Relaxed structures: Sb2Te3

One point defect at a time was put into Sb2Te3: Te-on-Sb antisite; Te vacancy (6-fold site); Te interstitial. The perfect cell has 35 atoms. Its lattice was held, and the atoms relaxed.

A neutral Te-on-Sb antisite in Sb2Te3 (R-3m), 35-atom cell, relaxed in r2SCAN+D3(BJ) (VASP):
{"group": "R3", "cell": {"a": 11.324, "c": 30.924}, "sites": [["Sb", "3a", 0, 0, 0.7467], ["Sb", "9b", 0.0471, 0.2374, 0.2072], ["Sb", "9b", 0.0481, 0.2389, 0.4116], ["Sb", "9b", 0.1423, 0.7135, 0.746], ["Sb", "9b", 0.1438, 0.7146, 0.5403], ["Te", "3a", 0, 0, 0.1425], ["Te", "3a", 0, 0, 0.3568], ["Te", "3a", 0, 0, 0.5368], ["Te", "3a", 0, 0, 0.9288], ["Te", "9b", 0.0476, 0.239, 0.0236], ["Te", "9b", 0.0479, 0.2409, 0.5952], ["Te", "9b", 0.048, 0.2389, 0.8094], ["Te", "9b", 0.141, 0.7148, 0.1429], ["Te", "9b", 0.1416, 0.7136, 0.9288], ["Te", "9b", 0.1436, 0.7148, 0.3577]]}

A neutral Te-on-Sb antisite in Sb2Te3 (R-3m), 35-atom cell, relaxed in PBE+D3(BJ) (VASP):
{"group": "R3", "cell": {"a": 11.308, "c": 29.819}, "sites": [["Sb", "3a", 0, 0, 0.2557], ["Sb", "9b", 0.0465, 0.8079, 0.923], ["Sb", "9b", 0.0475, 0.81, 0.1248], ["Sb", "9b", 0.1427, 0.4283, 0.2567], ["Sb", "9b", 0.1434, 0.4298, 0.4579], ["Te", "3a", 0, 0, 0.0669], ["Te", "3a", 0, 0, 0.458], ["Te", "3a", 0, 0, 0.6476], ["Te", "3a", 0, 0, 0.8572], ["Te", "9b", 0.0473, 0.8087, 0.7334], ["Te", "9b", 0.0479, 0.8099, 0.3138], ["Te", "9b", 0.0482, 0.8085, 0.5238], ["Te", "9b", 0.1389, 0.4237, 0.0657], ["Te", "9b", 0.1405, 0.4277, 0.6485], ["Te", "9b", 0.1428, 0.4277, 0.8574]]}

A neutral Te vacancy (6-fold site) in Sb2Te3 (R-3m), 35-atom cell, relaxed in r2SCAN+D3(BJ) (VASP):
{"group": "R-3", "cell": {"a": 11.324, "c": 30.924}, "sites": [["Sb", "6c", 0, 0, 0.3935], ["Sb", "18f", 0.0443, 0.2236, 0.0645], ["Sb", "18f", 0.0517, 0.2381, 0.2706], ["Te", "6c", 0, 0, 0.2153], ["Te", "18f", 0.0387, 0.2358, 0.4495], ["Te", "18f", 0.048, 0.2396, 0.8801], ["Te", "18f", 0.0492, 0.2413, 0.6673]]}

A neutral Te interstitial in Sb2Te3 (R-3m), 35-atom cell, relaxed in r2SCAN+D3(BJ) (VASP):
36
Lattice="-2.14 -11.1199 0 10.7001 3.7066 0 2.14 -6.1777 10.3079" pbc="T T T"
Te 2.126 -3.708 0.001
Te -0.069 -7.506 0.051
Te 4.104 -7.41 0.095
Te 6.427 -3.751 0.075
Te 4.448 -0.032 0.059
Sb 2.1 -1.172 1.821
Sb 6.357 -8.581 1.913
Sb 6.52 -1.175 1.9
Sb -0.004 -5.046 1.994
Sb 4.253 -4.924 1.955
Sb 8.535 -4.95 2.049
Sb 2.059 -8.667 2.061
Te 4.352 -2.307 3.435
Te 10.651 1.291 3.455
Te -0.042 -9.95 3.719
Te 4.331 -9.88 3.663
Te 2.132 -6.194 3.712
Te 6.371 -6.197 3.694
Te 8.6 -2.496 3.724
Te 3.606 -3.821 6.101
Te 9.516 -10.717 6.505
Te 2.071 -11.144 6.638
Te 10.726 -3.681 6.623
Te 6.221 -11.187 6.727
Te 4.389 -7.495 6.683
Te 8.529 -7.272 6.712
Te 6.643 -3.739 6.73
Sb 2.158 -8.656 8.263
Sb 4.128 -12.395 8.401
Sb 6.385 -8.727 8.423
Sb 10.549 -8.572 8.373
Sb 8.694 -4.935 8.421
Sb 8.325 -12.458 8.486
Sb 4.465 -5.097 8.46
Te 12.813 -2.432 10.225
Te 10.831 -6.178 10.273

A neutral Te interstitial in Sb2Te3 (R-3m), 35-atom cell, relaxed in PBE+D3(BJ) (VASP):
36
Lattice="-2.137 -11.1043 0 10.6851 3.7014 0 2.137 -6.1691 9.9396" pbc="T T T"
Te -0.069 -7.508 0.079
Te 3.983 -7.422 0.095
Te 6.442 -3.745 0.057
Te 4.512 -0.039 0.097
Sb 6.284 -8.537 1.836
Sb 2.112 -1.151 1.774
Sb 4.247 -4.9 1.92
Sb 6.615 -1.191 1.879
Sb 0.034 -5.034 1.972
Sb 2.052 -8.666 2.11
Sb 8.526 -4.95 2.051
Te 10.582 1.344 3.341
Te 4.389 -2.292 3.369
Te 4.339 -9.873 3.673
Te 6.341 -6.186 3.677
Te 2.159 -6.147 3.74
Te 8.615 -2.489 3.747
Te -0.066 -9.95 3.761
Te 3.555 -3.664 6.008
Te 2.088 -11.058 6.233
Te 9.362 -10.809 6.178
Te 10.702 -3.68 6.239
Te 4.397 -7.441 6.293
Te 8.527 -7.298 6.337
Te 6.18 -11.173 6.37
Te 6.619 -3.752 6.354
Sb 2.181 -8.611 7.886
Sb 4.083 -12.391 8.034
Sb 10.611 -8.631 7.975
Sb 6.42 -8.702 8.059
Sb 8.696 -4.955 8.059
Sb 8.251 -12.509 8.182
Sb 4.499 -5.143 8.213
Te 10.859 -6.203 9.847
Te 10.636 -13.51 9.862
Te 4.254 -9.861 9.926
